RuNi4 (I4/m)

The starting structure is a calculated one from the Alexandria database (agm003193742).

Method
r2SCAN: meta-GGA DFT (our DFT code), gave the structure
HSE06: hybrid DFT (our DFT code), at the r2SCAN geometry
PBEsol: plane-wave DFT (our DFT code), relaxed for itself
PET-OMat-S: machine-learned potential, relaxed for itself

Computing times, on virtual CPUs of a shared AMD EPYC server
Method | k-points | One run
r2SCAN (our DFT code) | 12×12×12 | 64 s on 1 CPU
r2SCAN (VASP) | 12×12×12 | not given
PBEsol (our DFT code) | 12×12×12 | 50 s on 1 CPU
MGGAC (VASP) | 12×12×12 | not given
r2SCAN+rVV10 (our DFT code) | 12×12×12 | 40 s on 1 CPU
HSE06 (our DFT code) | 11×11×11 | 49 s on 8 CPUs
PET-OMat-S | n/a | under 1 s on 1 CPU
One run is the wall time to compute the 5-atom cell from scratch, at fixed geometry with those k-points, plus any analysis of its bands, orbitals and charges, which differs between methods.

The properties listed below are for a state with no moment on Ni. HSE06 tends to make a metal's bands too wide and its moments too large, so a GGA is often nearer to measurement. The density of states is a broadened average over interpolated bands, and can be 20% or more from the value at the Fermi level itself.

Properties
Property | r2SCAN | HSE06 | PBEsol | PET-OMat-S
Formation energy (eV/atom) | 0.108 | n/a | 0.057 | 0.066
Volume per atom (Å³) | 11.04 | n/a | 10.95 | 11.33
Bulk modulus (GPa) | n/a | n/a | 258 | 199
Density of states at E_F (states/eV per atom) | 1.39 | 0.54 | 1.51 | n/a
Shear modulus (GPa) | n/a | n/a | 117 | 99
Debye temperature from elasticity (K) | n/a | n/a | 508 | 468
Highest phonon at Γ (cm⁻¹) | n/a | n/a | 271 | 257

It has no band gap in r2SCAN, and the states at the Fermi level are mainly Ni d and Ru d. It has none in HSE06 either.

Experiment
A sample of this composition has been made, with a cell that fits Fm-3m (quoted by Kornilov et al., 1964).

Stability
At 0 K, PBEsol finds no imaginary vibration at the zone centre. In r2SCAN it is unstable against its elements.

Structure
The crystal is tetragonal (I4/m). Its primitive cell in extended XYZ format, in Å:
5
Lattice="-2.8042 2.8042 1.755 2.8042 -2.8042 1.755 2.8042 2.8042 -1.755" pbc="T T T"
Ni 2.231 1.117 0
Ni 0.574 1.688 1.755
Ni 1.117 3.378 0
Ni 1.688 -0.574 1.755
Ru 0 0 0